Relaxed structures: NiPS

One point defect at a time was put into NiPS: S-on-P antisite; S vacancy; Ni vacancy. The perfect cell has 24 atoms. Its lattice was held, and the atoms relaxed.

NiPS (Pca21), relaxed in PBEsol:
{"group": "Pca2_1", "cell": {"a": 5.457, "b": 5.491, "c": 5.438}, "sites": [["Ni", "4a", 0.0026, 0.2465, 0.9996], ["P", "4a", 0.1157, 0.1304, 0.3825], ["S", "4a", 0.1129, 0.6375, 0.1105]]}

A neutral S-on-P antisite in NiPS (Pca21), 24-atom cell, relaxed in r2SCAN:
24
Lattice="-5.5239 0 -5.502 5.5239 0 -5.502 0 -5.5657 -5.502" pbc="T T T"
S 0.605 -4.777 -14.374
S -0.595 -3.573 -13.169
P -3.381 -4.827 -11.648
P 2.151 -4.829 -11.621
Ni 0.028 -4.212 -11.003
S -2.156 -3.565 -10.426
S 3.37 -3.563 -10.409
S 0.606 -1.995 -10.413
P 0.618 -4.821 -8.887
P -2.149 -0.754 -8.876
Ni 2.734 -4.216 -8.256
Ni -2.762 -4.207 -8.243
Ni -0.034 -1.374 -8.248
S -0.614 -3.557 -7.661
S -3.374 -2.003 -7.65
S 2.162 -2 -7.664
P -0.631 -0.747 -6.132
P 4.903 -0.747 -6.14
Ni 0.019 -4.213 -5.534
Ni -2.735 -1.357 -5.498
Ni 2.785 -1.356 -5.495
S 0.607 -1.995 -4.915
P -2.131 -0.743 -3.378
Ni -0.024 -1.357 -2.757

A neutral S-on-P antisite in NiPS (Pca21), 24-atom cell, relaxed in PBEsol:
24
Lattice="-5.4571 0 -5.438 5.4571 0 -5.438 0 -5.4905 -5.438" pbc="T T T"
S 0.618 -4.741 -14.225
S -0.609 -3.507 -12.996
P -3.357 -4.778 -11.526
P 2.107 -4.777 -11.501
Ni 0.015 -4.135 -10.878
S -2.115 -3.503 -10.288
S 3.344 -3.498 -10.274
S 0.615 -1.986 -10.277
P 0.627 -4.769 -8.795
P -2.107 -0.728 -8.788
Ni -2.729 -4.136 -8.155
Ni 2.716 -4.14 -8.161
Ni -0.015 -1.359 -8.159
S -0.624 -3.491 -7.552
S 2.121 -1.988 -7.558
S -3.348 -1.99 -7.546
P -0.638 -0.721 -6.074
P 4.825 -0.724 -6.082
Ni 0.011 -4.142 -5.458
Ni -2.712 -1.357 -5.438
Ni 2.74 -1.355 -5.434
S 0.616 -1.983 -4.842
P -2.088 -0.719 -3.355
Ni -0.013 -1.358 -2.726

A neutral S vacancy in NiPS (Pca21), 24-atom cell, relaxed in r2SCAN:
23
Lattice="-5.5239 0 -5.502 5.5239 0 -5.502 0 -5.5657 -5.502" pbc="T T T"
P 0.596 -4.789 -14.423
S -0.627 -3.543 -13.197
P -3.393 -4.811 -11.639
P 2.143 -4.84 -11.626
Ni 0.029 -4.182 -11.007
S -2.223 -3.508 -10.418
S 3.418 -3.546 -10.436
S 0.627 -2.02 -10.416
P 0.602 -4.855 -8.913
P -2.162 -0.741 -8.899
Ni -2.803 -4.203 -8.264
Ni 2.73 -4.206 -8.27
Ni -0.039 -1.335 -8.258
S -3.421 -1.999 -7.718
S -0.598 -3.555 -7.649
S 2.126 -1.987 -7.624
P 4.919 -0.779 -6.135
P -0.479 -0.833 -5.949
Ni -0.003 -4.305 -5.54
Ni -2.731 -1.33 -5.498
Ni 2.852 -1.331 -5.536
P -2.13 -0.74 -3.372
Ni -0.058 -1.334 -2.715

A neutral S vacancy in NiPS (Pca21), 24-atom cell, relaxed in PBEsol:
23
Lattice="-5.4571 0 -5.438 5.4571 0 -5.438 0 -5.4905 -5.438" pbc="T T T"
P 0.606 -4.739 -14.267
S -0.628 -3.485 -13.026
P -3.367 -4.757 -11.517
P 2.095 -4.784 -11.5
Ni 0.01 -4.101 -10.885
S -2.175 -3.453 -10.283
S 3.387 -3.479 -10.296
S 0.626 -1.995 -10.281
P 0.616 -4.805 -8.829
P -2.121 -0.72 -8.805
Ni -2.754 -4.134 -8.166
Ni 2.708 -4.129 -8.176
Ni -0.025 -1.338 -8.171
S -3.386 -1.986 -7.601
S -0.602 -3.49 -7.549
S 2.083 -1.98 -7.521
P 4.837 -0.746 -6.081
P -0.456 -0.839 -5.867
Ni -0.014 -4.214 -5.478
Ni 2.794 -1.33 -5.469
Ni -2.716 -1.336 -5.441
P -2.091 -0.722 -3.35
Ni -0.042 -1.336 -2.696

A neutral Ni vacancy in NiPS (Pca21), 24-atom cell, relaxed in r2SCAN:
23
Lattice="-5.5239 0 -5.502 5.5239 0 -5.502 0 -5.5657 -5.502" pbc="T T T"
P 0.676 -4.85 -14.37
S -0.577 -3.586 -13.176
P -3.387 -4.889 -11.668
P 2.158 -4.786 -11.596
Ni 0.014 -4.2 -11.008
S -2.176 -3.603 -10.455
S 0.559 -2.002 -10.455
S 3.359 -3.539 -10.404
P 0.569 -4.781 -8.86
P -2.129 -0.74 -8.891
Ni 2.741 -4.221 -8.271
Ni -2.78 -4.214 -8.226
Ni -0.018 -1.362 -8.235
S -0.635 -3.541 -7.667
S -3.368 -2.005 -7.658
S 2.143 -2.017 -7.649
P 4.914 -0.699 -6.16
P -0.589 -0.75 -6.099
Ni -2.71 -1.375 -5.507
Ni 2.778 -1.357 -5.514
S 0.626 -1.966 -4.885
P -2.149 -0.754 -3.373
Ni -0.033 -1.356 -2.765

A neutral Ni vacancy in NiPS (Pca21), 24-atom cell, relaxed in PBEsol:
23
Lattice="-5.4571 0 -5.438 5.4571 0 -5.438 0 -5.4905 -5.438" pbc="T T T"
P 0.677 -4.79 -14.262
S -0.587 -3.527 -13.019
P -3.416 -4.831 -11.527
P 2.122 -4.735 -11.477
Ni 0.003 -4.132 -10.886
S -2.143 -3.539 -10.317
S 3.358 -3.486 -10.275
S 0.572 -1.983 -10.313
P 0.579 -4.731 -8.77
P -2.088 -0.716 -8.798
Ni 2.71 -4.146 -8.171
Ni -2.733 -4.137 -8.144
Ni -0.009 -1.359 -8.147
S -3.343 -1.995 -7.552
S -0.634 -3.495 -7.534
S 2.106 -2 -7.543
P 4.864 -0.63 -6.094
P -0.601 -0.737 -6.039
Ni -2.7 -1.371 -5.438
Ni 2.743 -1.351 -5.449
S 0.627 -1.978 -4.818
P -2.106 -0.729 -3.346
Ni -0.016 -1.352 -2.731
